Relaxed structures: Sn2STe

In Sn2STe, one Te atom in 8 was replaced by Cl, Se or Sb. All runs used one cell of 32 atoms, in which the atoms and the lattice relaxed.

Sn2STe (Pmc21), relaxed in r2SCAN:
{"group": "Pmc2_1", "cell": {"a": 4.174, "b": 4.876, "c": 11.791}, "sites": [["S", "2b", 0.5, 0.2499, 0.4588], ["Sn", "2a", 0, 0.0778, 0.0009], ["Sn", "2b", 0.5, 0.323, 0.2408], ["Te", "2a", 0, 0.2547, 0.7536]]}

Sn2STe (Pmc21), relaxed in PBEsol:
{"group": "Pmc2_1", "cell": {"a": 4.18, "b": 4.596, "c": 11.538}, "sites": [["S", "2b", 0.5, 0.2552, 0.4628], ["Sn", "2a", 0, 0.0985, 0.0035], ["Sn", "2b", 0.5, 0.2898, 0.2388], ["Te", "2a", 0, 0.2546, 0.749]]}

Sn2STe (Pmc21), relaxed in HSE06:
{"group": "Pmc2_1", "cell": {"a": 4.167, "b": 4.841, "c": 11.753}, "sites": [["S", "2b", 0.5, 0.2482, 0.4588], ["Sn", "2a", 0, 0.0811, 0.0009], ["Sn", "2b", 0.5, 0.3191, 0.2408], ["Te", "2a", 0, 0.2556, 0.7535]]}

Sn2STe (Pmc21), relaxed in HISS+SOC:
{"group": "Pmc2_1", "cell": {"a": 4.131, "b": 4.908, "c": 11.713}, "sites": [["S", "2b", 0.5, 0.2441, 0.4574], ["Sn", "2a", 0, 0.0771, 0.0009], ["Sn", "2b", 0.5, 0.329, 0.2407], ["Te", "2a", 0, 0.2578, 0.7551]]}

Cl substituting for Te in Sn2STe (Pmc21), 1 in 8, relaxed in r2SCAN:
32
Lattice="0 -9.829 -0.0127 8.1883 -4.9145 -0.0064 0 4.9312 11.7854" pbc="T T T"
Sn 0 -9.484 0.006
Sn 4.094 -9.473 -0.005
Sn 4.095 -4.559 0.001
Sn 0 -4.687 0.265
Sn 2.062 -8.253 2.794
Sn 6.126 -8.219 2.825
Sn 2.063 -3.305 2.831
Sn 6.126 -3.339 2.8
Te 4.103 -11.032 2.942
Te 4.086 -6.118 2.949
Te 0 -6.146 2.967
Te 0 -1.204 2.968
S 2.026 -8.573 5.38
S 6.124 -8.533 5.395
S 6.162 -3.658 5.387
S 2.065 -3.619 5.402
Sn 0 -0.402 5.847
Sn 4.114 -5.279 5.885
Sn 4.074 -0.365 5.891
Sn 0 -5.214 5.97
Sn 6.126 -6.489 8.694
Sn 2.04 -6.442 8.72
Sn 2.063 -1.574 8.701
Sn 6.148 -1.527 8.726
Te 0 -3.709 8.844
Te 4.107 -3.716 8.827
Te 4.081 1.199 8.834
Cl 0 1.452 8.984
S 2.041 -6.187 11.278
S 6.131 -6.179 11.275
S 2.057 -1.264 11.281
S 6.148 -1.273 11.284

Cl substituting for Te in Sn2STe (Pmc21), 1 in 8, relaxed in PBEsol:
32
Lattice="0 -9.2354 -0.0107 8.214 -4.6177 -0.0053 0 4.6312 11.5638" pbc="T T T"
Sn 4.103 -8.763 0.023
Sn 4.111 -4.145 0.028
Sn 0 -8.811 0.052
Sn 0 -4.186 0.131
Sn 2.05 -7.902 2.733
Sn 6.164 -3.284 2.738
Te 4.114 -10.373 2.847
Sn 6.143 -7.896 2.76
Sn 2.071 -3.278 2.766
Te 0 -5.753 2.858
Te 4.1 -5.755 2.852
Te 0 -1.151 2.888
S 2.032 -8.045 5.336
S 6.146 -8.019 5.348
S 6.182 -3.427 5.341
S 2.068 -3.401 5.353
Sn 0 -5.052 5.84
Sn 4.135 -5.089 5.788
Sn 0 -0.494 5.785
Sn 4.079 -0.472 5.794
Sn 2.049 -5.905 8.55
Sn 6.175 -5.913 8.497
Sn 2.04 -1.295 8.503
Te 4.151 -8.095 8.619
Te 4.063 -3.478 8.624
Sn 6.165 -1.288 8.555
Te 0 -3.467 8.661
Cl 0 1.18 8.822
S 2.055 -5.844 11.123
S 6.164 -5.774 11.086
S 2.05 -1.157 11.091
S 6.159 -1.226 11.129

Cl substituting for Te in Sn2STe (Pmc21), 1 in 8, relaxed in HSE06:
32
Lattice="0 -9.8146 -0.0098 8.1566 -4.9073 -0.0049 0 4.9205 11.7636" pbc="T T T"
Sn 0 -9.46 0.01
Sn 4.083 -9.46 0.007
Sn 4.073 -4.553 0.012
Sn 0 -4.698 0.262
Sn 2.054 -8.249 2.78
Sn 6.101 -8.223 2.826
Sn 2.055 -3.316 2.831
Sn 6.103 -3.341 2.785
Te 4.087 -11.014 2.935
Te 4.07 -6.107 2.94
Te 0 -1.201 2.945
Te 0 -6.129 2.965
S 2.018 -8.571 5.352
S 6.097 -8.518 5.386
S 6.138 -3.663 5.357
S 2.059 -3.611 5.39
Sn 0 -0.409 5.812
Sn 4.098 -5.269 5.868
Sn 4.058 -0.362 5.873
Sn 0 -5.193 5.969
Sn 6.089 -6.473 8.689
Sn 2.034 -6.419 8.724
Sn 2.068 -1.566 8.694
Sn 6.122 -1.512 8.729
Te 0 -3.701 8.829
Te 4.092 -3.718 8.816
Te 4.065 1.189 8.82
Cl 0 1.432 8.99
S 2.034 -6.17 11.272
S 6.101 -6.187 11.262
S 2.056 -1.279 11.267
S 6.123 -1.263 11.276

Se substituting for Te in Sn2STe (Pmc21), 1 in 8, relaxed in r2SCAN:
32
Lattice="0 -9.7023 0.009 8.3112 -4.8512 0.0045 0 4.8392 11.7647" pbc="T T T"
Sn 0 -9.336 0.021
Sn 2.081 -3.304 2.846
Sn 6.231 -8.156 2.85
Sn 2.071 -8.131 2.857
Sn 6.241 -3.28 2.853
Te 0 -6.061 2.982
Te 4.158 -6.077 2.985
Te 0 -1.239 3.019
Te 4.153 -1.226 2.981
S 2.073 -8.484 5.437
S 6.227 -8.486 5.423
S 2.084 -3.635 5.419
S 6.238 -3.633 5.432
Sn 0 -5.244 5.904
Sn 4.157 -5.246 5.907
Sn 0 -0.388 5.908
Sn 4.154 -0.395 5.902
Sn 1.974 -6.547 8.721
Sn 6.236 -6.404 8.695
Sn 6.338 -1.696 8.716
Sn 2.075 -1.552 8.691
Te 4.172 -8.487 8.868
Te 0 -3.617 8.883
Te 4.139 -3.636 8.864
Se 0 1.246 8.957
S 2.056 -6.118 11.287
S 6.249 -6.015 11.259
S 6.255 -1.267 11.282
S 2.063 -1.164 11.255
Sn 0 0.492 11.676
Sn 4.134 -4.483 11.767
Sn 4.177 0.368 11.763

Se substituting for Te in Sn2STe (Pmc21), 1 in 8, relaxed in PBEsol:
32
Lattice="0 -9.1349 0.0136 8.3258 -4.5674 0.0068 0 4.5504 11.4979" pbc="T T T"
Sn 4.137 -8.677 0.038
Sn 4.189 -4.11 0.031
Sn 0 -8.716 0.063
Sn 2.076 -7.811 2.771
Sn 6.246 -7.824 2.758
Te 0 -5.71 2.845
Sn 2.08 -3.256 2.751
Sn 6.25 -3.244 2.764
Te 4.166 -5.721 2.864
Te 0 -1.157 2.92
Te 4.16 -1.153 2.857
S 6.243 -7.971 5.344
S 2.083 -3.404 5.337
S 2.089 -7.948 5.366
S 6.236 -3.38 5.359
Sn 0 -5.039 5.789
Sn 4.157 -5.04 5.806
Sn 4.169 -0.473 5.799
Sn 0 -0.421 5.841
Sn 1.996 -6.045 8.494
Sn 6.273 -5.868 8.494
Sn 6.33 -1.478 8.488
Sn 2.053 -1.301 8.487
Te 4.219 -7.996 8.619
Te 0 -3.419 8.64
Te 4.107 -3.429 8.613
Se 0 1.133 8.676
S 2.06 -5.813 11.081
S 6.257 -5.681 11.069
S 6.266 -1.246 11.075
S 2.069 -1.114 11.062
Sn 0 0.572 11.453

Se substituting for Te in Sn2STe (Pmc21), 1 in 8, relaxed in HSE06:
32
Lattice="0 -9.6281 0.01 8.3022 -4.8141 0.005 0 4.8009 11.729" pbc="T T T"
Sn 0 -9.257 0.024
Sn 2.069 -8.088 2.848
Sn 6.224 -8.108 2.839
Sn 2.078 -3.294 2.834
Sn 6.233 -3.274 2.843
Te 0 -6.019 2.972
Te 4.153 -6.033 2.977
Te 0 -1.23 3.011
Te 4.149 -1.219 2.972
S 2.074 -8.425 5.418
S 6.22 -8.427 5.403
S 2.082 -3.613 5.398
S 6.228 -3.611 5.413
Sn 0 -5.215 5.884
Sn 4.15 -5.221 5.89
Sn 0 -0.393 5.893
Sn 4.152 -0.407 5.885
Sn 1.974 -6.484 8.697
Sn 6.233 -6.336 8.676
Sn 6.328 -1.67 8.692
Sn 2.069 -1.522 8.67
Te 4.174 -8.42 8.842
Te 4.128 -3.606 8.837
Te 0 -3.59 8.857
Se 0 1.23 8.929
S 6.24 -5.964 11.23
S 6.248 -1.257 11.25
S 2.062 -1.15 11.225
S 2.054 -6.071 11.255
Sn 0 0.502 11.648
Sn 4.13 -4.436 11.734
Sn 4.173 0.378 11.729

Se substituting for Te in Sn2STe (Pmc21), 1 in 8, relaxed in HISS+SOC:
32
Lattice="0 -9.7565 0.0103 8.2307 -4.8782 0.0051 0 4.8646 11.6896" pbc="T T T"
Sn 0 -9.396 0.02
Sn 6.17 -8.164 2.827
Sn 2.051 -8.147 2.838
Sn 2.061 -3.286 2.822
Sn 6.18 -3.269 2.833
Te 0 -6.111 2.978
Te 4.116 -6.125 2.983
Te 0 -1.257 3.014
Te 4.114 -1.247 2.978
S 2.055 -8.558 5.387
S 6.165 -8.557 5.37
S 2.065 -3.679 5.364
S 6.175 -3.679 5.382
Sn 0 -5.264 5.865
Sn 4.114 -5.27 5.869
Sn 0 -0.382 5.871
Sn 4.117 -0.392 5.864
Sn 6.174 -6.468 8.645
Sn 2.057 -1.59 8.64
Sn 1.954 -6.613 8.669
Sn 6.277 -1.735 8.664
Te 4.13 -8.525 8.831
Te 0 -3.626 8.84
Te 4.1 -3.647 8.826
Se 0 1.26 8.922
S 2.036 -6.13 11.202
S 6.187 -6.03 11.177
S 6.195 -1.251 11.197
S 2.044 -1.152 11.172
Sn 0 0.48 11.61
Sn 4.095 -4.517 11.695
Sn 4.136 0.361 11.69

Sb substituting for Te in Sn2STe (Pmc21), 1 in 8, relaxed in r2SCAN:
32
Lattice="0 -9.6487 -0.0176 8.2987 -4.8243 -0.0088 0 4.8487 11.9117" pbc="T T T"
Sn 0 -9.324 0.028
Sn 4.12 -9.267 0.002
Sn 4.179 -4.442 0.011
Sn 6.24 -8.088 2.829
Sn 2.058 -3.263 2.837
Sn 2.067 -8.077 2.856
Sn 6.232 -3.252 2.865
Te 0 -6.012 3.008
Te 4.156 -6.02 2.983
Te 0 -1.191 2.993
Te 4.143 -1.196 2.992
S 2.104 -8.39 5.428
S 6.231 -8.419 5.408
S 2.068 -3.594 5.417
S 6.195 -3.566 5.437
Sn 0 -5.213 5.916
Sn 4.129 -5.208 5.907
Sn 4.17 -0.384 5.916
Sn 0 -0.299 6
Sb 0 1.152 8.833
Te 4.209 -8.425 8.923
Sn 2.071 -6.466 8.861
Sn 6.256 -6.305 8.935
Te 4.089 -3.601 8.931
Sn 6.227 -1.642 8.87
Sn 2.043 -1.481 8.944
Te 0 -3.561 8.979
S 2.073 -6.084 11.429
S 6.226 -1.26 11.437
S 6.222 -5.99 11.481
S 2.077 -1.165 11.49
Sn 0 0.532 11.777

Sb substituting for Te in Sn2STe (Pmc21), 1 in 8, relaxed in PBEsol (doubtful: it relaxed to a cell whose proportions differ from the given one's by over 8%):
32
Lattice="0 -8.9564 -0.0246 8.4197 -4.4782 -0.0123 0 4.51 11.643" pbc="T T T"
Sn 0 -8.497 0.009
Sn 4.188 -8.468 0.006
Sn 4.232 -3.989 0.019
Sn 2.1 -7.7 2.789
Sn 6.327 -7.704 2.767
Te 0 -5.599 2.833
Sn 2.093 -3.226 2.779
Sn 6.319 -3.222 2.802
Te 4.213 -5.604 2.854
Te 0 -1.115 2.852
Te 4.207 -1.126 2.867
S 2.127 -7.793 5.369
S 6.322 -7.811 5.352
S 2.098 -3.333 5.364
S 6.292 -3.315 5.381
Sn 0 -4.989 5.787
Sn 4.185 -4.971 5.814
Sn 4.235 -0.493 5.826
Sn 0 -0.439 5.861
Te 4.253 -7.802 8.649
Sn 2.089 -5.735 8.643
Sb 0 1.132 8.56
Sn 6.34 -5.645 8.702
Te 0 -3.326 8.669
Te 4.167 -3.324 8.661
Sn 6.331 -1.257 8.655
Sn 2.079 -1.167 8.714
S 2.095 -5.632 11.217
S 6.324 -1.154 11.23
S 6.306 -5.563 11.259
S 2.114 -1.085 11.271
Sn 0 0.614 11.533

Sb substituting for Te in Sn2STe (Pmc21), 1 in 8, relaxed in HSE06:
32
Lattice="0 -9.5415 -0.0243 8.281 -4.7708 -0.0121 0 4.8033 11.8429" pbc="T T T"
Sn 0 -9.179 0.012
Sn 4.116 -9.14 -0.001
Sn 4.165 -4.369 0.012
Sn 2.065 -8.025 2.835
Sn 6.226 -8.029 2.799
Sn 2.055 -3.258 2.812
Sn 6.216 -3.254 2.847
Te 0 -5.961 2.982
Te 4.146 -5.967 2.964
Te 0 -1.187 2.976
Te 4.135 -1.196 2.976
S 2.095 -8.312 5.396
S 6.215 -8.34 5.368
S 2.066 -3.57 5.38
S 6.186 -3.541 5.408
Sn 0 -5.179 5.891
Sn 4.12 -5.175 5.892
Sn 4.161 -0.405 5.904
Sn 0 -0.33 5.978
Sn 2.061 -6.321 8.788
Sn 6.22 -1.55 8.801
Sb 0 1.164 8.784
Te 4.181 -8.311 8.851
Sn 6.241 -6.19 8.862
Te 0 -3.511 8.904
Te 4.1 -3.54 8.863
Sn 2.04 -1.419 8.874
S 2.065 -5.981 11.352
S 6.205 -5.916 11.406
S 6.216 -1.21 11.364
S 2.076 -1.146 11.418
Sn 0 0.536 11.729
